Crystal record: Ag4CuIn3 (P3m1)

The starting structure is that of Ag (P6_3/mmc), with 3/8 of the Ag replaced by In and 1/8 of the Ag replaced by Cu in one ordered arrangement.

Structure relaxed by r2SCAN in a DFT program. Relaxed separately: PBEsol and the machine-learned potential SevenNet-0.

Computing times, on virtual CPUs of a shared Intel Xeon server
Method | k-points | One run
r2SCAN | 14×14×2 | 2.8 min on 2 CPUs
PBEsol | 14×14×2 | 4 min on 1 CPU
HSE06 | 13×13×2 | 3 min on 8 CPUs
HSE12s | 13×13×2 | 3.3 min on 8 CPUs
SevenNet-0 | n/a | under 1 s on 1 CPU
One run is the wall time to compute the 8-atom cell from scratch, at fixed geometry with those k-points, plus any analysis of its bands, orbitals and charges, which differs between methods.

The density of states is a broadened average over interpolated bands, and can be 20% or more from the value at the Fermi level itself.

Property | r2SCAN | PBEsol | SevenNet-0
Formation energy (eV/atom) | 0.072 | 0.065 | 0.067
Volume per atom (Å³) | 18.95 | 18.34 | 19.95
Bulk modulus (GPa) | n/a | 88 | 59
Density of states at E_F (states/eV per atom) | 0.31 | 0.31 | n/a
Highest phonon at Γ (cm⁻¹) | n/a | 199 | 179

It has no band gap in r2SCAN. It has none in HSE06 or HSE12s either.

At 0 K, PBEsol finds no imaginary vibration at the zone centre, though SevenNet-0 finds it unstable, with imaginary vibration in a supercell of 32 atoms (down to 57i cm⁻¹). In r2SCAN it is unstable against its elements.

The crystal is trigonal, P3m1 (No. 156), with a = 3.097 Å, c = 18.251 Å. Its sites are Cu 1a (0, 0, 0.2513); Ag 1a (0, 0, 0.0087), 1c (2/3, 1/3, 0.3600), 1a (0, 0, 0.7472), 1b (1/3, 2/3, 0.6240); In 1b (1/3, 2/3, 0.1391), 1a (0, 0, 0.4924), 1c (2/3, 1/3, 0.8772).